Relaxed structures: Rh10SnPb

A uniaxial stress strained Rh10SnPb along [100]. Positive strain is tensile. Indices refer to the conventional cell of the ordered crystal (C2/m). The atoms and the rest of the lattice relaxed, so that the only stress is the imposed one.

Rh10SnPb (C2/m), relaxed in PBEsol (our DFT code):
{"group": "C2/m", "cell": {"a": 7.747, "b": 7.767, "c": 6.151, "beta": 108.36}, "sites": [["Pb", "2a", 0, 0, 0], ["Rh", "4e", 0.25, 0.25, 0], ["Rh", "4i", 0.1626, 0.5, 0.6585], ["Rh", "4i", 0.1664, 0, 0.6571], ["Rh", "8j", 0.0868, 0.2519, 0.3473], ["Sn", "2b", 0, 0.5, 0]]}

Rh10SnPb (C2/m), relaxed in r2SCAN+SOC (our DFT code):
{"group": "C2/m", "cell": {"a": 7.789, "b": 7.823, "c": 6.172, "beta": 108.39}, "sites": [["Pb", "2a", 0, 0, 0], ["Rh", "4e", 0.25, 0.25, 0], ["Rh", "4i", 0.1626, 0.5, 0.6594], ["Rh", "4i", 0.1669, 0, 0.6582], ["Rh", "8j", 0.0868, 0.252, 0.3471], ["Sn", "2b", 0, 0.5, 0]]}

Rh10SnPb (C2/m), relaxed in OFR2 (VASP):
{"group": "C2/m", "cell": {"a": 7.757, "b": 7.782, "c": 6.154, "beta": 108.37}, "sites": [["Pb", "2a", 0, 0, 0], ["Rh", "4e", 0.25, 0.25, 0], ["Rh", "4i", 0.1625, 0.5, 0.6588], ["Rh", "4i", 0.1665, 0, 0.6573], ["Rh", "8j", 0.0869, 0.2519, 0.3473], ["Sn", "2b", 0, 0.5, 0]]}

Rh10SnPb (C2/m), -2% uniaxial strain along [100], relaxed in r2SCAN (our DFT code):
{"group": "C2/m", "cell": {"a": 7.629, "b": 7.877, "c": 6.207, "beta": 107.89}, "sites": [["Pb", "2a", 0, 0, 0], ["Rh", "4e", 0.25, 0.25, 0], ["Rh", "4i", 0.1628, 0.5, 0.66], ["Rh", "4i", 0.167, 0, 0.6586], ["Rh", "8j", 0.0871, 0.2517, 0.3483], ["Sn", "2b", 0, 0.5, 0]]}

Rh10SnPb (C2/m), -2% uniaxial strain along [100], relaxed in PBEsol (our DFT code):
{"group": "C2/m", "cell": {"a": 7.592, "b": 7.821, "c": 6.183, "beta": 107.88}, "sites": [["Pb", "2a", 0, 0, 0], ["Rh", "4e", 0.25, 0.25, 0], ["Rh", "4i", 0.1628, 0.5, 0.6587], ["Rh", "4i", 0.1664, 0, 0.6574], ["Rh", "8j", 0.087, 0.2516, 0.3481], ["Sn", "2b", 0, 0.5, 0]]}

Rh10SnPb (C2/m), -2% uniaxial strain along [100], relaxed in HSE06 (our DFT code):
{"group": "C2/m", "cell": {"a": 7.596, "b": 7.867, "c": 6.149, "beta": 107.94}, "sites": [["Pb", "2a", 0, 0, 0], ["Rh", "4e", 0.25, 0.25, 0], ["Rh", "4i", 0.1631, 0.5, 0.6622], ["Rh", "4i", 0.1678, 0, 0.6606], ["Rh", "8j", 0.0869, 0.2518, 0.347], ["Sn", "2b", 0, 0.5, 0]]}

Rh10SnPb (C2/m), -1% uniaxial strain along [100], relaxed in r2SCAN (our DFT code):
{"group": "C2/m", "cell": {"a": 7.707, "b": 7.85, "c": 6.189, "beta": 108.14}, "sites": [["Pb", "2a", 0, 0, 0], ["Rh", "4e", 0.25, 0.25, 0], ["Rh", "4i", 0.1627, 0.5, 0.6598], ["Rh", "4i", 0.167, 0, 0.6584], ["Rh", "8j", 0.087, 0.2519, 0.3478], ["Sn", "2b", 0, 0.5, 0]]}

Rh10SnPb (C2/m), -1% uniaxial strain along [100], relaxed in PBEsol (our DFT code):
{"group": "C2/m", "cell": {"a": 7.669, "b": 7.793, "c": 6.166, "beta": 108.12}, "sites": [["Pb", "2a", 0, 0, 0], ["Rh", "4e", 0.25, 0.25, 0], ["Rh", "4i", 0.1627, 0.5, 0.6586], ["Rh", "4i", 0.1664, 0, 0.6572], ["Rh", "8j", 0.0869, 0.2518, 0.3477], ["Sn", "2b", 0, 0.5, 0]]}

Rh10SnPb (C2/m), -1% uniaxial strain along [100], relaxed in HSE06 (our DFT code):
{"group": "C2/m", "cell": {"a": 7.674, "b": 7.846, "c": 6.126, "beta": 108.2}, "sites": [["Pb", "2a", 0, 0, 0], ["Rh", "4e", 0.25, 0.25, 0], ["Rh", "4i", 0.1629, 0.5, 0.6619], ["Rh", "4i", 0.1678, 0, 0.6603], ["Rh", "8j", 0.0867, 0.252, 0.3461], ["Sn", "2b", 0, 0.5, 0]]}

Rh10SnPb (C2/m), +1% uniaxial strain along [100], relaxed in r2SCAN (our DFT code):
{"group": "C2/m", "cell": {"a": 7.863, "b": 7.802, "c": 6.155, "beta": 108.63}, "sites": [["Pb", "2a", 0, 0, 0], ["Rh", "4e", 0.25, 0.25, 0], ["Rh", "4i", 0.1625, 0.5, 0.6597], ["Rh", "4i", 0.1671, 0, 0.6582], ["Rh", "8j", 0.0867, 0.2522, 0.3468], ["Sn", "2b", 0, 0.5, 0]]}

Rh10SnPb (C2/m), +1% uniaxial strain along [100], relaxed in PBEsol (our DFT code):
{"group": "C2/m", "cell": {"a": 7.824, "b": 7.743, "c": 6.135, "beta": 108.6}, "sites": [["Pb", "2a", 0, 0, 0], ["Rh", "4e", 0.25, 0.25, 0], ["Rh", "4i", 0.1625, 0.5, 0.6585], ["Rh", "4i", 0.1665, 0, 0.657], ["Rh", "8j", 0.0867, 0.252, 0.3469], ["Sn", "2b", 0, 0.5, 0]]}

Rh10SnPb (C2/m), +1% uniaxial strain along [100], relaxed in HSE06 (our DFT code):
{"group": "C2/m", "cell": {"a": 7.829, "b": 7.804, "c": 6.087, "beta": 108.72}, "sites": [["Pb", "2a", 0, 0, 0], ["Rh", "4e", 0.25, 0.25, 0], ["Rh", "4i", 0.1625, 0.5, 0.6618], ["Rh", "4i", 0.1679, 0, 0.6598], ["Rh", "8j", 0.0863, 0.2525, 0.3446], ["Sn", "2b", 0, 0.5, 0]]}

Rh10SnPb (C2/m), +2% uniaxial strain along [100], relaxed in r2SCAN (our DFT code):
{"group": "C2/m", "cell": {"a": 7.941, "b": 7.78, "c": 6.139, "beta": 108.87}, "sites": [["Pb", "2a", 0, 0, 0], ["Rh", "4e", 0.25, 0.25, 0], ["Rh", "4i", 0.1624, 0.5, 0.6597], ["Rh", "4i", 0.1671, 0, 0.6581], ["Rh", "8j", 0.0866, 0.2523, 0.3463], ["Sn", "2b", 0, 0.5, 0]]}

Rh10SnPb (C2/m), +2% uniaxial strain along [100], relaxed in PBEsol (our DFT code):
{"group": "C2/m", "cell": {"a": 7.901, "b": 7.72, "c": 6.12, "beta": 108.83}, "sites": [["Pb", "2a", 0, 0, 0], ["Rh", "4e", 0.25, 0.25, 0], ["Rh", "4i", 0.1625, 0.5, 0.6586], ["Rh", "4i", 0.1665, 0, 0.657], ["Rh", "8j", 0.0867, 0.2521, 0.3465], ["Sn", "2b", 0, 0.5, 0]]}

Rh10SnPb (C2/m), +2% uniaxial strain along [100], relaxed in LDA (VASP):
{"group": "C2/m", "cell": {"a": 7.846, "b": 7.668, "c": 6.081, "beta": 108.82}, "sites": [["Pb", "2a", 0, 0, 0], ["Rh", "4e", 0.25, 0.25, 0], ["Rh", "4i", 0.1625, 0.5, 0.6584], ["Rh", "4i", 0.1664, 0, 0.6568], ["Rh", "8j", 0.0868, 0.252, 0.3469], ["Sn", "2b", 0, 0.5, 0]]}

Rh10SnPb (C2/m), +2% uniaxial strain along [100], relaxed in r2SCAN+SOC (our DFT code):
{"group": "C2/m", "cell": {"a": 7.945, "b": 7.776, "c": 6.139, "beta": 108.88}, "sites": [["Pb", "2a", 0, 0, 0], ["Rh", "4e", 0.25, 0.25, 0], ["Rh", "4i", 0.1624, 0.5, 0.6594], ["Rh", "4i", 0.1671, 0, 0.6581], ["Rh", "8j", 0.0865, 0.2523, 0.3461], ["Sn", "2b", 0, 0.5, 0]]}

Rh10SnPb (C2/m), +2% uniaxial strain along [100], relaxed in OFR2 (VASP):
{"group": "C2/m", "cell": {"a": 7.912, "b": 7.735, "c": 6.123, "beta": 108.84}, "sites": [["Pb", "2a", 0, 0, 0], ["Rh", "4e", 0.25, 0.25, 0], ["Rh", "4i", 0.1624, 0.5, 0.6588], ["Rh", "4i", 0.1666, 0, 0.6572], ["Rh", "8j", 0.0867, 0.2522, 0.3464], ["Sn", "2b", 0, 0.5, 0]]}

Rh10SnPb (C2/m), +2% uniaxial strain along [100], relaxed in HSE06 (our DFT code):
{"group": "C2/m", "cell": {"a": 7.907, "b": 7.782, "c": 6.071, "beta": 108.97}, "sites": [["Pb", "2a", 0, 0, 0], ["Rh", "4e", 0.25, 0.25, 0], ["Rh", "4i", 0.1623, 0.5, 0.6618], ["Rh", "4i", 0.1681, 0, 0.6597], ["Rh", "8j", 0.0861, 0.2528, 0.3438], ["Sn", "2b", 0, 0.5, 0]]}

Rh10SnPb (C2/m), +2% uniaxial strain along [100], other dimensions held, relaxed in r2SCAN (our DFT code):
{"group": "C2/m", "cell": {"a": 7.941, "b": 7.825, "c": 6.185, "beta": 108.72}, "sites": [["Pb", "2a", 0, 0, 0], ["Rh", "4e", 0.25, 0.25, 0], ["Rh", "4i", 0.1622, 0.5, 0.6594], ["Rh", "4i", 0.1671, 0, 0.6577], ["Rh", "8j", 0.0868, 0.2523, 0.3472], ["Sn", "2b", 0, 0.5, 0]]}

Rh10SnPb (C2/m), +2% uniaxial strain along [100], other dimensions held, relaxed in PBEsol (our DFT code):
{"group": "C2/m", "cell": {"a": 7.901, "b": 7.767, "c": 6.163, "beta": 108.7}, "sites": [["Pb", "2a", 0, 0, 0], ["Rh", "4e", 0.25, 0.25, 0], ["Rh", "4i", 0.1623, 0.5, 0.6582], ["Rh", "4i", 0.1665, 0, 0.6565], ["Rh", "8j", 0.0868, 0.2521, 0.3473], ["Sn", "2b", 0, 0.5, 0]]}

Rh10SnPb (C2/m), +2% uniaxial strain along [100], other dimensions held, relaxed in HSE06 (our DFT code):
{"group": "C2/m", "cell": {"a": 7.907, "b": 7.823, "c": 6.12, "beta": 108.8}, "sites": [["Pb", "2a", 0, 0, 0], ["Rh", "4e", 0.25, 0.25, 0], ["Rh", "4i", 0.1622, 0.5, 0.6616], ["Rh", "4i", 0.1681, 0, 0.6593], ["Rh", "8j", 0.0864, 0.2528, 0.3447], ["Sn", "2b", 0, 0.5, 0]]}
